Relaxed structures: CoPtAl2

Films of CoPtAl2 with (001) faces were cut to different thicknesses. Each has the bulk's composition, and bare surfaces. The in-plane lattice was held at the bulk's, and all atoms relaxed.

The (001) surface of CoPtAl2 (P21), 4.7 Å film, spin-polarized, relaxed in PBEsol (VASP):
8
Lattice="4.7484 0 0 0 4.7132 0 0 0 16.7263" pbc="T T F"
Al 4.285 1.913 6.878
Al 2.857 4.284 7.073
Co 0.478 4.372 7.399
Pt 1.877 1.974 7.45
Co 2.853 0.425 9.328
Pt 4.251 2.822 9.276
Al 0.483 0.512 9.653
Al 1.911 2.883 9.848

The (001) surface of CoPtAl2 (P21), 9.4 Å film, spin-polarized, relaxed in PBEsol (VASP):
16
Lattice="4.7484 0 0 0 4.7132 0 0 0 21.4503" pbc="T T F"
Al 4.105 0.799 6.556
Pt 1.747 1.443 6.688
Al 3.023 3.237 7.782
Co 0.617 4.029 7.939
Co 3.119 0.689 8.87
Al 0.743 1.583 8.863
Pt 4.024 3.115 10.164
Al 1.615 4.063 10.22
Al 3.99 0.775 11.23
Pt 1.65 1.723 11.287
Al 3.117 3.255 12.587
Co 0.745 4.149 12.58
Co 2.991 0.809 13.512
Al 0.649 1.601 13.669
Pt 4.121 3.395 14.762
Al 1.731 4.039 14.894

The (001) surface of CoPtAl2 (P21), 14.2 Å film, spin-polarized, relaxed in PBEsol (VASP):
24
Lattice="4.7484 0 0 0 4.7132 0 0 0 26.1742" pbc="T T F"
Al 4.096 0.795 6.558
Pt 1.74 1.455 6.682
Al 3.023 3.235 7.792
Co 0.611 4.027 7.934
Co 3.118 0.695 8.877
Al 0.737 1.58 8.854
Pt 4.034 3.109 10.169
Al 1.623 4.056 10.224
Al 4.011 0.76 11.229
Pt 1.701 1.713 11.241
Co 0.698 4.106 12.594
Al 3.099 3.247 12.653
Al 0.725 1.633 13.521
Co 3.072 0.773 13.58
Pt 4.075 3.166 14.933
Al 1.637 4.119 14.945
Al 3.997 0.823 15.95
Pt 1.659 1.77 16.005
Al 3.111 3.299 17.32
Co 0.743 4.184 17.297
Co 2.986 0.852 18.241
Al 0.649 1.645 18.382
Pt 4.114 3.425 19.492
Al 1.722 4.084 19.616
